Relaxed structures: ZrAu2

The outermost plane of Au on both faces of a (100) film of ZrAu2 was replaced by Cu, Pd or Ag. The film has 12 atoms in its cell. They relaxed, at the in-plane lattice that an earlier step gave it.

A (100) film of ZrAu2, about 7 Å thick, relaxed in PBEsol:
12
Lattice="8.7334 0 0 0 3.5416 0 0 0 18.3125" pbc="T T F"
Au 1.432 1.771 6.576
Zr 4.367 1.771 6.614
Au 7.302 1.771 6.576
Zr 0 0 8.159
Au 2.91 0 8.25
Au 5.824 0 8.25
Au 1.457 1.771 10.063
Au 7.276 1.771 10.063
Zr 4.367 1.771 10.153
Zr 0 0 11.698
Au 2.935 0 11.737
Au 5.798 0 11.737

A (100) film of ZrAu2, about 7 Å thick, with Cu for the outermost Au, spin-polarized, relaxed in PBEsol:
12
Lattice="8.7334 0 0 0 3.5416 0 0 0 18.1616" pbc="T T F"
Zr 4.367 1.771 6.639
Cu 1.265 1.771 6.817
Cu 7.468 1.771 6.817
Au 2.79 0 8.017
Au 5.944 0 8.017
Zr 0 0 8.346
Zr 4.367 1.771 9.816
Au 1.577 1.771 10.145
Au 7.156 1.771 10.145
Cu 3.101 0 11.345
Cu 5.632 0 11.345
Zr 0 0 11.522

A (100) film of ZrAu2, about 7 Å thick, with Pd for the outermost Au, relaxed in PBEsol:
12
Lattice="8.7334 0 0 0 3.5416 0 0 0 18.1616" pbc="T T F"
Pd 1.435 1.771 6.649
Zr 4.367 1.771 6.605
Pd 7.299 1.771 6.649
Zr 0 0 8.069
Au 2.91 0 8.161
Au 5.824 0 8.161
Au 1.457 1.771 10
Au 7.276 1.771 10
Zr 4.367 1.771 10.093
Pd 2.932 0 11.513
Pd 5.801 0 11.513
Zr 0 0 11.556

A (100) film of ZrAu2, about 7 Å thick, with Ag for the outermost Au, relaxed in PBEsol:
12
Lattice="8.7334 0 0 0 3.5416 0 0 0 18.1616" pbc="T T F"
Ag 1.382 1.771 6.437
Ag 7.352 1.771 6.437
Zr 4.367 1.771 6.648
Au 2.829 0 8.1
Au 5.905 0 8.1
Zr 0 0 8.238
Zr 4.367 1.771 9.924
Au 1.538 1.771 10.062
Au 7.195 1.771 10.062
Zr 0 0 11.514
Ag 2.985 0 11.724
Ag 5.748 0 11.724
